Relaxed structures: CaNiGe2

In CaNiGe2, every Ca atom was replaced by Mg or Ba. Each began in the structure of CaNiGe2, and the atoms and the lattice relaxed within its symmetry.

CaNiGe2 (Cmcm), relaxed in r2SCAN (our DFT code):
{"group": "Cmcm", "cell": {"a": 4.212, "b": 17.062, "c": 4.054}, "sites": [["Ca", "4c", 0, 0.1086, 0.25], ["Ge", "4c", 0, 0.2496, 0.75], ["Ge", "4c", 0, 0.457, 0.25], ["Ni", "4c", 0, 0.3211, 0.25]]}

CaNiGe2 (Cmcm), relaxed in PBEsol (our DFT code):
{"group": "Cmcm", "cell": {"a": 4.169, "b": 17.019, "c": 4.037}, "sites": [["Ca", "4c", 0, 0.1089, 0.75], ["Ge", "4c", 0, 0.2494, 0.25], ["Ge", "4c", 0, 0.4569, 0.75], ["Ni", "4c", 0, 0.3216, 0.75]]}

CaNiGe2 (Cmcm), relaxed in SOGGA (VASP):
{"group": "Cmcm", "cell": {"a": 4.148, "b": 17.011, "c": 4.022}, "sites": [["Ca", "4c", 0, 0.109, 0.75], ["Ge", "4c", 0, 0.2494, 0.25], ["Ge", "4c", 0, 0.4571, 0.75], ["Ni", "4c", 0, 0.3219, 0.75]]}

CaNiGe2 (Cmcm), relaxed in r2SCAN+rVV10 (our DFT code):
{"group": "Cmcm", "cell": {"a": 4.188, "b": 17.016, "c": 4.041}, "sites": [["Ca", "4c", 0, 0.1085, 0.75], ["Ge", "4c", 0, 0.2496, 0.25], ["Ge", "4c", 0, 0.4571, 0.75], ["Ni", "4c", 0, 0.3213, 0.75]]}

CaNiGe2 (Cmcm), relaxed in HSE06 (our DFT code):
{"group": "Cmcm", "cell": {"a": 4.2, "b": 17.157, "c": 4.049}, "sites": [["Ca", "4c", 0, 0.1092, 0.25], ["Ge", "4c", 0, 0.2495, 0.75], ["Ge", "4c", 0, 0.4573, 0.25], ["Ni", "4c", 0, 0.3209, 0.25]]}

MgNiGe2 (Cmcm), unstable to distortion according to a learned potential, relaxed in PBEsol (our DFT code):
{"group": "Cmcm", "cell": {"a": 3.802, "b": 18.243, "c": 3.767}, "sites": [["Ge", "4c", 0, 0.2502, 0.25], ["Ge", "4c", 0, 0.4584, 0.75], ["Mg", "4c", 0, 0.1132, 0.75], ["Ni", "4c", 0, 0.3329, 0.75]]}

MgNiGe2 (Cmcm), unstable to distortion according to a learned potential, relaxed in SOGGA (VASP):
{"group": "Cmcm", "cell": {"a": 3.771, "b": 18.231, "c": 3.757}, "sites": [["Ge", "4c", 0, 0.2504, 0.25], ["Ge", "4c", 0, 0.4585, 0.75], ["Mg", "4c", 0, 0.1132, 0.75], ["Ni", "4c", 0, 0.3332, 0.75]]}

MgNiGe2 (Cmcm), unstable to distortion according to a learned potential, relaxed in r2SCAN+rVV10 (our DFT code):
{"group": "Cmcm", "cell": {"a": 3.815, "b": 18.159, "c": 3.755}, "sites": [["Ge", "4c", 0, 0.25, 0.75], ["Ge", "4c", 0, 0.4585, 0.25], ["Mg", "4c", 0, 0.1122, 0.25], ["Ni", "4c", 0, 0.3328, 0.25]]}

MgNiGe2 (Cmcm), unstable to distortion according to a learned potential, relaxed in HSE06 (our DFT code):
{"group": "Cmcm", "cell": {"a": 3.779, "b": 18.369, "c": 3.77}, "sites": [["Ge", "4c", 0, 0.2503, 0.25], ["Ge", "4c", 0, 0.4588, 0.75], ["Mg", "4c", 0, 0.1137, 0.75], ["Ni", "4c", 0, 0.3338, 0.75]]}

BaNiGe2 (Cmcm), relaxed in SOGGA (VASP):
{"group": "Cmcm", "cell": {"a": 4.508, "b": 17.312, "c": 4.237}, "sites": [["Ba", "4c", 0, 0.1087, 0.75], ["Ge", "4c", 0, 0.2511, 0.25], ["Ge", "4c", 0, 0.4567, 0.75], ["Ni", "4c", 0, 0.3171, 0.75]]}

BaNiGe2 (Cmcm), relaxed in r2SCAN+rVV10 (our DFT code):
{"group": "Cmcm", "cell": {"a": 4.612, "b": 17.462, "c": 4.257}, "sites": [["Ba", "4c", 0, 0.1079, 0.75], ["Ge", "4c", 0, 0.2521, 0.25], ["Ge", "4c", 0, 0.4569, 0.75], ["Ni", "4c", 0, 0.3163, 0.75]]}

BaNiGe2 (Cmcm), relaxed in HSE06 (our DFT code):
{"group": "Cmcm", "cell": {"a": 4.588, "b": 17.591, "c": 4.279}, "sites": [["Ba", "4c", 0, 0.1088, 0.25], ["Ge", "4c", 0, 0.2523, 0.75], ["Ge", "4c", 0, 0.4573, 0.25], ["Ni", "4c", 0, 0.3147, 0.25]]}

BaNiGe2 (Cmcm), held on the lattice of CaNiGe2, relaxed in r2SCAN (our DFT code):
{"group": "Cmcm", "cell": {"a": 4.212, "b": 17.059, "c": 4.055}, "sites": [["Ba", "4c", 0, 0.1084, 0.75], ["Ge", "4c", 0, 0.2503, 0.25], ["Ge", "4c", 0, 0.4588, 0.75], ["Ni", "4c", 0, 0.3201, 0.75]]}

BaNiGe2 (Cmcm), held on the lattice of CaNiGe2, relaxed in PBEsol (our DFT code):
{"group": "Cmcm", "cell": {"a": 4.169, "b": 17.019, "c": 4.037}, "sites": [["Ba", "4c", 0, 0.1089, 0.25], ["Ge", "4c", 0, 0.25, 0.75], ["Ge", "4c", 0, 0.4586, 0.25], ["Ni", "4c", 0, 0.3209, 0.25]]}

BaNiGe2 (Cmcm), held on the lattice of CaNiGe2, relaxed in SOGGA (VASP):
{"group": "Cmcm", "cell": {"a": 4.147, "b": 17.011, "c": 4.023}, "sites": [["Ba", "4c", 0, 0.1092, 0.75], ["Ge", "4c", 0, 0.2499, 0.25], ["Ge", "4c", 0, 0.4588, 0.75], ["Ni", "4c", 0, 0.3213, 0.75]]}

BaNiGe2 (Cmcm), held on the lattice of CaNiGe2, relaxed in r2SCAN+rVV10 (our DFT code):
{"group": "Cmcm", "cell": {"a": 4.188, "b": 17.017, "c": 4.041}, "sites": [["Ba", "4c", 0, 0.1085, 0.75], ["Ge", "4c", 0, 0.2502, 0.25], ["Ge", "4c", 0, 0.4589, 0.75], ["Ni", "4c", 0, 0.3203, 0.75]]}

BaNiGe2 (Cmcm), held on the lattice of CaNiGe2, relaxed in HSE06 (our DFT code):
{"group": "Cmcm", "cell": {"a": 4.199, "b": 17.157, "c": 4.049}, "sites": [["Ba", "4c", 0, 0.109, 0.75], ["Ge", "4c", 0, 0.2499, 0.25], ["Ge", "4c", 0, 0.459, 0.75], ["Ni", "4c", 0, 0.3197, 0.75]]}
